Triclinic AuCuInGaTeSe3 from first principles

This crystal was derived from AgCuInGaTe4 (I-4) by replacing Ag by Au, then replacing 75% of the Te by Se in an ordered pattern.

How was it computed?
PBEsol: plane-wave DFT, gave the structure
HSE06: hybrid DFT, relaxed for itself
PET-OMat-S: machine-learned potential, relaxed for itself

Computing times, on virtual CPUs of a shared AMD EPYC server
Method | k-points | One run
PBEsol | 6×6×6 | 3.4 min on 1 CPU
r2SCAN | 6×6×6 | 2.3 min on 1 CPU
HSE06 | 3×3×3 | 2.9 min on 1 CPU
PET-OMat-S | n/a | under 1 s on 1 CPU
One run is the wall time to compute the 8-atom cell from scratch, at fixed geometry with those k-points, plus any analysis of its bands, orbitals and charges, which differs between methods. Semilocal runs correct the energies, forces and stresses of HSE06 for a coarse k-mesh, and a single run's time leaves them out.

Spin-orbit coupling is left out of the properties listed below, though the crystal holds Te. The HSE06 k-mesh is coarse, which can put its gap about 0.1 eV off. A review of the runs doubts the band gap from r2SCAN and HSE06, as this method may have relaxed the cell to another structure than the given one.

What does the calculation predict?
Property | Method and value
Band gap (eV) | PBEsol gives 0.00, HSE06 gives 0.82
Formation energy (eV/atom) | PBEsol gives −0.306, HSE06 gives −0.470, PET-OMat-S gives −0.348
Volume per atom (Å³) | PBEsol gives 25.36, HSE06 gives 26.20, PET-OMat-S gives 26.87
Bulk modulus (GPa) | PBEsol gives 61, PET-OMat-S gives 43
Harmonic-mean electron mass (m_e) | HSE06 gives 0.088
Harmonic-mean hole mass (m_e) | HSE06 gives 0.19

It has no band gap in PBEsol.

What is known of its stability?
At 0 K, PBEsol finds no imaginary vibration at the zone centre. Its PBEsol energy of mixing from AuCuInGaTe4 and AuCuInGaSe4 in the I-4 structure is +9 meV/atom.

Where are the atoms?
The crystal is triclinic (P1). Its primitive cell in extended XYZ format, in Å:
8
Lattice="-2.9656 2.9328 5.8106 2.9385 -2.9807 5.821 2.9638 2.9788 -5.8347" pbc="T T T"
Cu 3.031 -0.124 2.981
Ga 0.031 0.05 5.766
Au 2.873 2.946 5.743
In -0.089 2.983 2.928
Se 1.486 -1.333 4.349
Se 1.427 4.286 -1.467
Se 1.32 1.507 7.239
Te 1.655 1.384 1.464